Orthorhombic Y2Co3NiSi4 from first principles

Y2Co3NiSi4 was modelled from YbNi2Si2 (I4/mmm) by replacing 75% of the Ni by Co in an ordered pattern, then replacing Yb by Y.

Our DFT code relaxed the cell in PBEsol, with our DFT code's soft PAW datasets, plane waves to 420 eV, Gaussian smearing of 0.1 eV. That geometry also served for the hybrid HSE06 (our DFT code) and r2SCAN (VASP). A copy was also relaxed with the machine-learned potential PET-OMat-S.

Computing times, on virtual CPUs of a shared AMD EPYC server
Method | k-points | One run
PBEsol (our DFT code) | 6×7×7 | 34 s on 1 CPU
r2SCAN (VASP) | 6×7×7 | not given
HSE06 (our DFT code) | 6×7×7 | 5.5 min on 6 CPUs
PET-OMat-S | n/a | under 1 s on 1 CPU
One run is the wall time to compute the 10-atom cell from scratch, at fixed geometry with those k-points, plus any analysis of its bands, orbitals and charges, which differs between methods.

The properties listed below are for a state with no moment on Co or Ni. HSE06 tends to make a metal's bands too wide and its moments too large, so a GGA is often nearer to measurement. The density of states is a broadened average over interpolated bands, and can be 20% or more from the value at the Fermi level itself.

The crystal is orthorhombic (C222). Its primitive cell in extended XYZ format, in Å:
10
Lattice="-3.8457 3.8457 0 -3.8463 -3.8463 0 -1.9231 -1.9231 4.8299" pbc="T T T"
Si -7.678 -0.001 3.597
Si -3.86 0 3.597
Si -5.77 -1.91 1.233
Si -5.768 1.909 1.233
Co -3.846 1.923 2.415
Co -3.846 -1.923 2.415
Co -5.769 0 2.415
Ni -1.923 0 2.415
Y -3.844 3.844 0
Y -3.848 0.001 0

At 0 K, PET-OMat-S finds no imaginary vibration in a supercell of 80 atoms.

Property | Method and value
Formation energy (eV/atom) | PBEsol gives −0.896, PET-OMat-S gives −0.830
Volume per atom (Å³) | PBEsol gives 14.29, PET-OMat-S gives 14.72
Bulk modulus (GPa) | PET-OMat-S gives 140
Density of states at E_F (states/eV per atom) | PBEsol gives 0.71, HSE06 gives 0.40, r2SCAN gives 0.61

It has no band gap in PBEsol. It has none in HSE06 either.